Relaxed structures: WN

In WN, a fraction x of the W atoms was replaced by Ta. Every composition used one cell of 6 atoms with 3 of these sites, and the atoms and the lattice relaxed.

WN (P-6m2), relaxed in SOGGA (VASP):
{"group": "P-6m2", "cell": {"a": 2.836, "c": 2.878}, "sites": [["N", "1d", "1/3", "2/3", 0.5], ["W", "1a", 0, 0, 0]]}

WN (P-6m2), relaxed in TPSS (VASP):
{"group": "P-6m2", "cell": {"a": 2.861, "c": 2.927}, "sites": [["N", "1d", "1/3", "2/3", 0.5], ["W", "1a", 0, 0, 0]]}

WN (P-6m2), relaxed in vdW-DF2 (SIESTA):
{"group": "P-6m2", "cell": {"a": 2.936, "c": 2.974}, "sites": [["N", "1d", "1/3", "2/3", 0.5], ["W", "1a", 0, 0, 0]]}

TaW2N3 (R32), relaxed in SOGGA (VASP):
{"group": "R32", "cell": {"a": 4.97, "c": 8.585}, "sites": [["N", "9e", 0, 0.3329, 0.5], ["Ta", "3a", 0, 0, 0], ["W", "6c", 0, 0, 0.333]]}

TaW2N3 (R32), relaxed in LDA (GPAW):
{"group": "R32", "cell": {"a": 4.943, "c": 8.515}, "sites": [["N", "9e", 0, 0.3326, 0.5], ["Ta", "3a", 0, 0, 0], ["W", "6c", 0, 0, 0.3328]]}

TaW2N3 (R32), relaxed in TPSS (VASP):
{"group": "R32", "cell": {"a": 5.014, "c": 8.712}, "sites": [["N", "9e", 0, 0.3335, 0.5], ["Ta", "3a", 0, 0, 0], ["W", "6c", 0, 0, 0.333]]}

TaW2N3 (R32), relaxed in vdW-DF2 (SIESTA):
{"group": "R32", "cell": {"a": 5.138, "c": 8.861}, "sites": [["N", "9e", 0, 0.3348, 0.5], ["Ta", "3a", 0, 0, 0], ["W", "6c", 0, 0, 0.3331]]}

Ta2WN3 (R32), relaxed in r2SCAN (VASP):
{"group": "R32", "cell": {"a": 5.056, "c": 8.629}, "sites": [["N", "9d", 0, 0.3327, 0], ["Ta", "6c", 0, 0, 0.1666], ["W", "3b", 0, 0, 0.5]]}

Ta2WN3 (R32), relaxed in TPSS (VASP):
{"group": "R32", "cell": {"a": 5.062, "c": 8.684}, "sites": [["N", "9d", 0, 0.3327, 0], ["Ta", "6c", 0, 0, 0.1665], ["W", "3b", 0, 0, 0.5]]}

Ta2WN3 (R32), relaxed in vdW-DF2 (SIESTA):
{"group": "R32", "cell": {"a": 5.178, "c": 8.834}, "sites": [["N", "9d", 0, 0.3316, 0], ["Ta", "6c", 0, 0, 0.1667], ["W", "3b", 0, 0, 0.5]]}

TaN (P-6m2), relaxed in SOGGA (VASP):
{"group": "P-6m2", "cell": {"a": 2.92, "c": 2.868}, "sites": [["N", "1d", "1/3", "2/3", 0.5], ["Ta", "1a", 0, 0, 0]]}

TaN (P-6m2), relaxed in TPSS (VASP):
{"group": "P-6m2", "cell": {"a": 2.944, "c": 2.902}, "sites": [["N", "1d", "1/3", "2/3", 0.5], ["Ta", "1a", 0, 0, 0]]}

TaN (P-6m2), relaxed in vdW-DF2 (SIESTA):
{"group": "P-6m2", "cell": {"a": 3.006, "c": 2.955}, "sites": [["N", "1d", "1/3", "2/3", 0.5], ["Ta", "1a", 0, 0, 0]]}
